Crystal record: TiTaRh5Pt (Pmm2)

This crystal was modelled from TiTaCo5Pt (Pmm2; itself made from TiCo3 by substitution) by replacing Co by Rh.

How was it computed?
We optimised the atoms and lattice with plane-wave r2SCAN in our DFT code, keeping the symmetry. For comparison we relaxed it with the hybrid HSE06 (our DFT code), PBEsol (our DFT code) and the machine-learned potential PET-OMat-S.

Computing times, on virtual CPUs of a shared AMD EPYC server
Method | k-points | One run
r2SCAN (our DFT code) | 10×10×5 | 2.1 min on 1 CPU
PBEsol (our DFT code) | 10×10×5 | 76 s on 1 CPU
r2SCAN (our DFT code, second run) | 10×10×5 | 81 s on 1 CPU
MS-B86bl (VASP) | 10×10×5 | not given
HSE06 (our DFT code) | 8×8×4 | 2.1 min on 6 CPUs
PET-OMat-S | n/a | under 1 s on 1 CPU
One run is the wall time to compute the 8-atom cell from scratch, at fixed geometry with those k-points, plus any analysis of its bands, orbitals and charges, which differs between methods.

HSE06 tends to make a metal's bands too wide and its moments too large, so a GGA is often nearer to measurement. The density of states is a broadened average over interpolated bands, and can be 20% or more from the value at the Fermi level itself.

What does the calculation predict?
Property | r2SCAN | HSE06 | PBEsol | PET-OMat-S
Formation energy (eV/atom) | −0.728 | −0.861 | −0.697 | −0.679
Volume per atom (Å³) | 14.35 | 14.16 | 14.13 | 14.67
Bulk modulus (GPa) | 271 | 282 | 279 | 236
Density of states at E_F (states/eV per atom) | 0.52 | 0.38 | 0.55 | n/a
Shear modulus (GPa) | 154 | 167 | 161 | 144
Debye temperature from elasticity (K) | 459 | 477 | 468 | 445
Highest phonon at Γ (cm⁻¹) | n/a | 247 | 245 | 228

It has no band gap in r2SCAN, and the states at the Fermi level are mainly Rh d. It has none in HSE06 either.

What is known of its stability?
At 0 K, PBEsol finds no imaginary vibration at the zone centre.

Where are the atoms?
The crystal is orthorhombic (Pmm2). Its primitive cell in extended XYZ format, in Å:
8
Lattice="3.8682 0 0 0 3.8361 0 0 0 7.735" pbc="T T T"
Ti 0 0 0.037
Rh 1.934 1.918 0.012
Rh 1.934 0 1.924
Rh 0 1.918 1.925
Rh 1.934 1.918 3.857
Rh 0 1.918 5.807
Ta 0 0 3.827
Pt 1.934 0 5.815